Relaxed structures: In4PAsSb2

In In4PAsSb2, every In atom was replaced by Al or Ga. Each began in the structure of In4PAsSb2, and the atoms and the lattice relaxed within its symmetry.

Al4PAsSb2 (I-42m), relaxed in r2SCAN (VASP):
{"group": "I-42m", "cell": {"a": 5.881, "c": 23.442}, "sites": [["Al", "8i", 0.2362, 0.2362, 0.1957], ["Al", "8i", 0.2406, 0.2406, 0.9311], ["As", "4e", 0, 0, 0.1314], ["P", "4d", 0, 0.5, 0.25], ["Sb", "4c", 0, 0.5, 0], ["Sb", "4e", 0, 0, 0.3666]]}

Al4PAsSb2 (I-42m), relaxed in PBEsol (VASP):
{"group": "I-42m", "cell": {"a": 5.877, "c": 23.386}, "sites": [["Al", "8i", 0.2357, 0.2357, 0.1959], ["Al", "8i", 0.2411, 0.2411, 0.931], ["As", "4e", 0, 0, 0.1313], ["P", "4d", 0, 0.5, 0.25], ["Sb", "4c", 0, 0.5, 0], ["Sb", "4e", 0, 0, 0.3662]]}

Ga4PAsSb2 (I-42m), relaxed in r2SCAN (VASP):
{"group": "I-42m", "cell": {"a": 5.85, "c": 23.347}, "sites": [["As", "4e", 0, 0, 0.1305], ["Ga", "8i", 0.2372, 0.2372, 0.1949], ["Ga", "8i", 0.242, 0.242, 0.9318], ["P", "4d", 0, 0.5, 0.25], ["Sb", "4c", 0, 0.5, 0], ["Sb", "4e", 0, 0, 0.3673]]}

Ga4PAsSb2 (I-42m), relaxed in PBEsol (VASP):
{"group": "I-42m", "cell": {"a": 5.836, "c": 23.263}, "sites": [["As", "4e", 0, 0, 0.1304], ["Ga", "8i", 0.2365, 0.2365, 0.1951], ["Ga", "8i", 0.2422, 0.2422, 0.9317], ["P", "4d", 0, 0.5, 0.25], ["Sb", "4c", 0, 0.5, 0], ["Sb", "4e", 0, 0, 0.367]]}

Ga4PAsSb2 (I-42m), held on the lattice of In4PAsSb2, relaxed in r2SCAN (VASP):
{"group": "I-42m", "cell": {"a": 6.287, "c": 25.064}, "sites": [["As", "4e", 0, 0, 0.1305], ["Ga", "8i", 0.2395, 0.2395, 0.1941], ["Ga", "8i", 0.2423, 0.2423, 0.9322], ["P", "4d", 0, 0.5, 0.25], ["Sb", "4c", 0, 0.5, 0], ["Sb", "4e", 0, 0, 0.3683]]}

Ga4PAsSb2 (I-42m), held on the lattice of In4PAsSb2, relaxed in PBEsol (VASP):
{"group": "I-42m", "cell": {"a": 6.258, "c": 24.953}, "sites": [["As", "4e", 0, 0, 0.1305], ["Ga", "8i", 0.2392, 0.2392, 0.1943], ["Ga", "8i", 0.2421, 0.2421, 0.9321], ["P", "4d", 0, 0.5, 0.25], ["Sb", "4c", 0, 0.5, 0], ["Sb", "4e", 0, 0, 0.3682]]}
